Sn2TeSe5S (Cm)

Sn2TeSe5S was built from Sn2TeS6 (P-31m) by replacing 83.3% of the S by Se in an ordered pattern.

r2SCAN+D3(BJ): meta-GGA DFT (our DFT code), gave the structure
HSE06+D3(BJ): hybrid DFT (our DFT code), relaxed for itself
rVV10: plane-wave DFT (our DFT code), relaxed for itself

Computing times, on virtual CPUs of a shared AMD EPYC server
Method | k-points | One run
r2SCAN+D3(BJ) (our DFT code) | 4×4×4 | 70 s on 1 CPU
rVV10 (our DFT code) | 4×4×4 | 50 s on 1 CPU
MS0 (VASP) | 4×4×4 | not given
SCAN (GPAW) | 4×4×4 | not given
HSE06+D3(BJ) (our DFT code) | 3×3×3 | 1.9 min on 1 CPU
One run is the wall time to compute the 9-atom cell from scratch, at fixed geometry with those k-points, plus any analysis of its bands, orbitals and charges, which differs between methods. Semilocal runs correct the energies, forces and stresses of HSE06+D3(BJ) (our DFT code) for a coarse k-mesh, and a single run's time leaves them out.

Spin-orbit coupling is left out of the properties listed below, though the crystal holds Te. The formation energy's elemental references include the S8 molecule. HSE06+D3(BJ) (our DFT code): In tests on layered crystals, this functional made a layer's own lattice about 1% too small, and put the layers about 3% too close. The HSE06+D3(BJ) k-mesh is coarse, which can put its gap about 0.05 eV off.

Property | r2SCAN+D3(BJ) | HSE06+D3(BJ) | rVV10
Band gap (eV) | 0.55 | 0.55 | 0.07
Formation energy (eV/atom) | −0.303 | −0.297 | −0.216
Volume per atom (Å³) | 26.45 | 24.68 | 27.14
Bulk modulus (GPa) | n/a | 38 | 32
Harmonic-mean electron mass (m_e) | 0.433 | 0.349 | n/a
Harmonic-mean hole mass (m_e) | 0.65 | 0.43 | n/a

In r2SCAN+D3(BJ) the gap is indirect; the valence edge is mainly Se p; the conduction edge is mainly Se p and Sn s. The hybrid MN12-SX in the program VASP has no result, as it failed a test of convergence.

At 0 K, r2SCAN+D3(BJ) finds no imaginary vibration at the zone centre.

The crystal is monoclinic, Cm (No. 8), with a = 6.658 Å, b = 11.497 Å, c = 6.220 Å, β = 90.5°. Its sites are Se 4b (0.169, 0.1703, 0.744), 4b (0.326, 0.3256, 0.261), 2a (0.660, 0, 0.745); S 2a (0.349, 0, 0.235); Sn 4b (0.498, 0.1650, 0.005); Te 2a (0.003, 0, 0.000). Sn has 1 S at 2.58 and 5 Se at 2.70 to 2.75 Å; Te has 1 S at 2.72 and 5 Se at 2.76 to 2.84 Å.